Relaxed structures: NbN

The amount of F in NbN was varied, by putting it in place of one N atom in cells of 36, 16 and 8 atoms. In each cell the atoms and the lattice relaxed.

NbN (P63/mmc), relaxed in WC (Quantum ESPRESSO):
{"group": "P6_3/mmc", "cell": {"a": 2.964, "c": 5.521}, "sites": [["N", "2a", 0, 0, 0], ["Nb", "2c", "1/3", "2/3", 0.25]]}

NbN (P63/mmc), relaxed in TPSS (VASP):
{"group": "P6_3/mmc", "cell": {"a": 3.0, "c": 5.624}, "sites": [["N", "2a", 0, 0, 0], ["Nb", "2c", "1/3", "2/3", 0.25]]}

F substituting for N in NbN (P63/mmc), 5.56% F, relaxed in r2SCAN (our DFT code):
{"group": "R-3m", "cell": {"a": 8.925, "c": 16.874}, "sites": [["F", "3a", 0, 0, 0], ["N", "3b", 0, 0, 0.5], ["N", "6c", 0, 0, 0.166], ["N", "6c", 0, 0, 0.3342], ["N", "18f", 0, 0.33, 0], ["N", "18g", 0, 0.3308, 0.5], ["Nb", "18h", 0.1017, 0.5508, 0.5793], ["Nb", "18h", 0.1104, 0.5552, 0.2503], ["Nb", "18h", 0.1108, 0.5554, 0.9175]]}

F substituting for N in NbN (P63/mmc), 5.56% F, relaxed in PBEsol (our DFT code):
{"group": "R-3m", "cell": {"a": 8.907, "c": 16.605}, "sites": [["F", "3a", 0, 0, 0], ["N", "3b", 0, 0, 0.5], ["N", "6c", 0, 0, 0.1655], ["N", "6c", 0, 0, 0.334], ["N", "18f", 0, 0.3302, 0], ["N", "18g", 0, 0.3293, 0.5], ["Nb", "18h", 0.1007, 0.5503, 0.5789], ["Nb", "18h", 0.1105, 0.5553, 0.2506], ["Nb", "18h", 0.1107, 0.5554, 0.9174]]}

F substituting for N in NbN (P63/mmc), 5.56% F, relaxed in HSE06 (our DFT code):
{"group": "R-3m", "cell": {"a": 8.87, "c": 16.746}, "sites": [["F", "3a", 0, 0, 0], ["N", "3b", 0, 0, 0.5], ["N", "6c", 0, 0, 0.166], ["N", "6c", 0, 0, 0.3342], ["N", "18f", 0, 0.3303, 0], ["N", "18g", 0, 0.331, 0.5], ["Nb", "18h", 0.1017, 0.5509, 0.5794], ["Nb", "18h", 0.1105, 0.5552, 0.2503], ["Nb", "18h", 0.1107, 0.5553, 0.9175]]}

F substituting for N in NbN (P63/mmc), 12.5% F, relaxed in r2SCAN (our DFT code):
{"group": "P-3m1", "cell": {"a": 5.968, "c": 5.679}, "sites": [["F", "1a", 0, 0, 0], ["N", "1b", 0, 0, 0.5], ["N", "3e", 0, 0.5, 0], ["N", "3f", 0, 0.5, 0.5], ["Nb", "2d", "1/3", "2/3", 0.2453], ["Nb", "6i", 0.1729, 0.3457, 0.7392]]}

F substituting for N in NbN (P63/mmc), 12.5% F, relaxed in PBEsol (our DFT code):
{"group": "P-3m1", "cell": {"a": 5.957, "c": 5.587}, "sites": [["F", "1a", 0, 0, 0], ["N", "1b", 0, 0, 0.5], ["N", "3e", 0, 0.5, 0], ["N", "3f", 0, 0.5, 0.5], ["Nb", "2d", "1/3", "2/3", 0.7548], ["Nb", "6i", 0.1729, 0.3457, 0.2614]]}

F substituting for N in NbN (P63/mmc), 12.5% F, relaxed in HSE06 (our DFT code):
{"group": "P-3m1", "cell": {"a": 5.935, "c": 5.633}, "sites": [["F", "1a", 0, 0, 0], ["N", "1b", 0, 0, 0.5], ["N", "3e", 0, 0.5, 0], ["N", "3f", 0, 0.5, 0.5], ["Nb", "2d", "1/3", "2/3", 0.2456], ["Nb", "6i", 0.1729, 0.3458, 0.7391]]}

F substituting for N in NbN (P63/mmc), 25% F, relaxed in r2SCAN (our DFT code):
8
Lattice="2.9447 0 0 -1.4724 2.5502 0 0 0 12.2798" pbc="T T T"
F 1.495 1.048 0.241
Nb 0.023 1.899 1.889
N 0.023 0.198 3.307
Nb 1.495 1.048 4.687
N 0.023 0.198 6.092
Nb 0.023 1.899 7.497
N 0.023 0.198 8.872
Nb 1.495 1.048 10.283

F substituting for N in NbN (P63/mmc), 25% F, relaxed in PBEsol (our DFT code):
8
Lattice="2.9356 0 0 -1.4678 2.5423 0 0 0 12.1194" pbc="T T T"
F 1.491 1.045 0.234
Nb 0.023 1.893 1.877
N 0.023 0.198 3.26
Nb 1.491 1.045 4.625
N 0.023 0.198 6.012
Nb 0.023 1.893 7.401
N 0.023 0.198 8.761
Nb 1.491 1.045 10.138

F substituting for N in NbN (P63/mmc), 25% F, relaxed in WC (Quantum ESPRESSO):
8
Lattice="2.9406 0 0 -1.4703 2.5467 0 0 0 12.1402" pbc="T T T"
F 1.493 1.047 0.232
Nb 0.023 1.896 1.877
N 0.023 0.198 3.264
Nb 1.493 1.047 4.633
N 0.023 0.198 6.022
Nb 0.023 1.896 7.415
N 0.023 0.198 8.778
Nb 1.493 1.047 10.16

F substituting for N in NbN (P63/mmc), 25% F, relaxed in TPSS (VASP):
8
Lattice="2.9744 0 0 -1.4872 2.5759 0 0 0 12.3736" pbc="T T T"
F 1.51 1.059 0.247
Nb 0.023 1.918 1.9
N 0.023 0.2 3.325
Nb 1.51 1.059 4.72
N 0.023 0.2 6.138
Nb 0.023 1.918 7.556
N 0.023 0.2 8.947
Nb 1.51 1.059 10.362

F substituting for N in NbN (P63/mmc), 25% F, relaxed in HSE06 (our DFT code):
8
Lattice="2.927 0 0 -1.4635 2.5349 0 0 0 12.2172" pbc="T T T"
F 1.486 1.042 0.269
Nb 0.023 1.887 1.881
N 0.023 0.197 3.291
Nb 1.486 1.042 4.661
N 0.023 0.197 6.056
Nb 0.023 1.887 7.454
N 0.023 0.197 8.821
Nb 1.486 1.042 10.217
